Tetragonal V4FeTe4 from first principles

V4FeTe4 was built from V5S4 (I4/m) by replacing 20% of the V by Fe in an ordered pattern, then replacing S by Te.

The geometry is from r2SCAN (VASP, 520 eV cutoff) under symmetry constraints. Values from PBEsol (VASP) and the machine-learned potential PET-OMat-S follow a separate relaxation.

Computing times, on virtual CPUs of a shared Intel Xeon server
Method | k-points | One run
r2SCAN (VASP) | 11×11×11 | not given
r2SCAN (GPAW) | 11×11×11 | 50 min on 8 CPUs
PBEsol (VASP) | 11×11×11 | not given
mBEEF (VASP) | 11×11×11 | not given
PET-OMat-S | n/a | under 1 s on 1 CPU
PBEsol+DMFT (w2dynamics) | 10×10×10 | not given
One run is the wall time to compute the 9-atom cell from scratch, at fixed geometry with those k-points, plus any analysis of its bands, orbitals and charges, which differs between methods. DMFT's k-points and times are for primitive cells, which can have fewer atoms, and one run covers its bands and all the iterations of its loop.

Spin-orbit coupling is left out of the properties listed below, though the crystal holds Te. The density of states is a broadened average over interpolated bands, and can be 20% or more from the value at the Fermi level itself. The spins were started parallel, and another order may lie lower.

Tetragonal, I4/m (No. 87), with a = 9.653 Å, c = 4.005 Å
Te 8h (0.077, 0.272, 0)
Fe 2a (0, 0, 0)
V 8h (0.343, 0.416, 0)

Property | r2SCAN | PBEsol | PET-OMat-S
Band gap (eV) | 0.11 | 0.00 | n/a
Formation energy (eV/atom) | −0.348 | −0.294 | −0.286
Spin moment per atom (μB) | 0.22 | 0.20 | n/a
Volume per atom (Å³) | 20.73 | 19.29 | 20.38
Density of states at E_F (states/eV per atom) | n/a | 0.60 | n/a

The r2SCAN gap is so narrow that the bands may be crossed or inverted. Dynamical mean-field theory (PBEsol+DMFT in w2dynamics; U = 7.2 eV and J = 0.82 eV on Fe d; U = 5.8 eV and J = 0.64 eV on V d; a static U of 2 eV on Te p) describes the paramagnet at 600 K. Such results depend on U and J, and some true Mott insulators stay metals. The paramagnet is a metal whose carriers scatter off the localised d electrons of Fe, so no mass enhancement is given. It has unscreened d moments of up to 1.9 μB.

At 0 K, PET-OMat-S finds it unstable against strain.